Relaxed structures: NaLi2BiI6

Biaxial strain was applied to NaLi2BiI6 in the (0001) plane. Positive strain is tensile. The atoms and the rest of the lattice relaxed, so that the only stress is the imposed one.

NaLi2BiI6 (R3), relaxed in r2SCAN (our DFT code):
{"group": "R3", "cell": {"a": 7.689, "c": 21.164}, "sites": [["Bi", "3a", 0, 0, 0.5146], ["I", "9b", 0.0197, 0.342, 0.7727], ["I", "9b", 0.0363, 0.6973, 0.2717], ["Li", "3a", 0, 0, 0.192], ["Li", "3a", 0, 0, 0.7019], ["Na", "3a", 0, 0, 0.0047]]}

NaLi2BiI6 (R3), -1.5% biaxial strain in the (0001) plane, relaxed in r2SCAN (our DFT code):
{"group": "R3", "cell": {"a": 7.574, "c": 21.425}, "sites": [["Bi", "3a", 0, 0, 0.515], ["I", "9b", 0.0195, 0.3395, 0.773], ["I", "9b", 0.0328, 0.6967, 0.2718], ["Li", "3a", 0, 0, 0.1915], ["Li", "3a", 0, 0, 0.6986], ["Na", "3a", 0, 0, 0.0069]]}

NaLi2BiI6 (R3), -1.5% biaxial strain in the (0001) plane, relaxed in PBEsol (our DFT code):
{"group": "R3", "cell": {"a": 7.465, "c": 21.015}, "sites": [["Bi", "3a", 0, 0, 0.5142], ["I", "9b", 0.0006, 0.6285, 0.94], ["I", "9b", 0.0244, 0.3377, 0.7738], ["Li", "3a", 0, 0, 0.1903], ["Li", "3a", 0, 0, 0.6959], ["Na", "3a", 0, 0, 0.0048]]}

NaLi2BiI6 (R3), -1.5% biaxial strain in the (0001) plane, relaxed in AM05 (VASP):
{"group": "R3", "cell": {"a": 7.573, "c": 21.325}, "sites": [["Bi", "3a", 0, 0, 0.4855], ["I", "9b", 0.004, 0.6294, 0.061], ["I", "9b", 0.0068, 0.3548, 0.5592], ["Li", "3a", 0, 0, 0.3027], ["Li", "3a", 0, 0, 0.8096], ["Na", "3a", 0, 0, 0.9953]]}

NaLi2BiI6 (R3), +1.5% biaxial strain in the (0001) plane, relaxed in r2SCAN (our DFT code):
{"group": "R3", "cell": {"a": 7.804, "c": 20.914}, "sites": [["Bi", "3a", 0, 0, 0.4858], ["I", "9b", 0.0087, 0.3223, 0.8943], ["I", "9b", 0.0087, 0.6363, 0.0617], ["Li", "3a", 0, 0, 0.2947], ["Li", "3a", 0, 0, 0.8076], ["Na", "3a", 0, 0, 0.9972]]}

NaLi2BiI6 (R3), +1.5% biaxial strain in the (0001) plane, relaxed in PBEsol (our DFT code):
{"group": "R3", "cell": {"a": 7.692, "c": 20.453}, "sites": [["Bi", "3a", 0, 0, 0.5131], ["I", "9b", 0.0248, 0.3436, 0.7732], ["I", "9b", 0.0446, 0.7056, 0.2736], ["Li", "3a", 0, 0, 0.1916], ["Li", "3a", 0, 0, 0.7012], ["Na", "3a", 0, 0, 0]]}

NaLi2BiI6 (R3), +1.5% biaxial strain in the (0001) plane, relaxed in AM05 (VASP):
{"group": "R3", "cell": {"a": 7.803, "c": 20.826}, "sites": [["Bi", "3a", 0, 0, 0.4863], ["I", "9b", 0.0091, 0.3213, 0.8929], ["I", "9b", 0.0109, 0.6307, 0.0609], ["Li", "3a", 0, 0, 0.298], ["Li", "3a", 0, 0, 0.8087], ["Na", "3a", 0, 0, 0.999]]}

NaLi2BiI6 (R3), +3% biaxial strain in the (0001) plane, relaxed in r2SCAN (our DFT code):
{"group": "R3", "cell": {"a": 7.92, "c": 20.675}, "sites": [["Bi", "3a", 0, 0, 0.5139], ["I", "9b", 0.0197, 0.3466, 0.772], ["I", "9b", 0.0416, 0.6961, 0.2714], ["Li", "3a", 0, 0, 0.1926], ["Li", "3a", 0, 0, 0.7086], ["Na", "3a", 0, 0, 0.0011]]}

NaLi2BiI6 (R3), +3% biaxial strain in the (0001) plane, relaxed in PBEsol (our DFT code):
{"group": "R3", "cell": {"a": 7.806, "c": 20.188}, "sites": [["Bi", "3a", 0, 0, 0.5125], ["I", "9b", 0.0247, 0.3462, 0.773], ["I", "9b", 0.0467, 0.7039, 0.2737], ["Li", "3a", 0, 0, 0.1922], ["Li", "3a", 0, 0, 0.7036], ["Na", "3a", 0, 0, 0.9981]]}

NaLi2BiI6 (R3), +3% biaxial strain in the (0001) plane, relaxed in AM05 (VASP):
{"group": "R3", "cell": {"a": 7.919, "c": 20.593}, "sites": [["Bi", "3a", 0, 0, 0.4867], ["I", "9b", 0.0063, 0.3189, 0.893], ["I", "9b", 0.015, 0.6326, 0.0607], ["Li", "3a", 0, 0, 0.2963], ["Li", "3a", 0, 0, 0.8088], ["Na", "3a", 0, 0, 0.0006]]}

NaLi2BiI6 (R3), +3% biaxial strain in the (0001) plane, other dimensions held, relaxed in r2SCAN (our DFT code):
{"group": "R3", "cell": {"a": 7.92, "c": 21.163}, "sites": [["Bi", "3a", 0, 0, 0.5151], ["I", "9b", 0.0177, 0.3469, 0.7718], ["I", "9b", 0.0411, 0.696, 0.27], ["Li", "3a", 0, 0, 0.1915], ["Li", "3a", 0, 0, 0.7123], ["Na", "3a", 0, 0, 0.0021]]}

NaLi2BiI6 (R3), +3% biaxial strain in the (0001) plane, other dimensions held, relaxed in PBEsol (our DFT code):
{"group": "R3", "cell": {"a": 7.806, "c": 20.729}, "sites": [["Bi", "3a", 0, 0, 0.5135], ["I", "9b", 0.0223, 0.346, 0.7734], ["I", "9b", 0.0472, 0.7036, 0.2728], ["Li", "3a", 0, 0, 0.1914], ["Li", "3a", 0, 0, 0.7027], ["Na", "3a", 0, 0, 0.0002]]}

NaLi2BiI6 (R3), +3% biaxial strain in the (0001) plane, other dimensions held, relaxed in AM05 (VASP):
{"group": "R3", "cell": {"a": 7.919, "c": 21.068}, "sites": [["Bi", "3a", 0, 0, 0.4858], ["I", "9b", 0.0041, 0.3186, 0.8925], ["I", "9b", 0.0156, 0.633, 0.0613], ["Li", "3a", 0, 0, 0.2976], ["Li", "3a", 0, 0, 0.8098], ["Na", "3a", 0, 0, 0.9988]]}
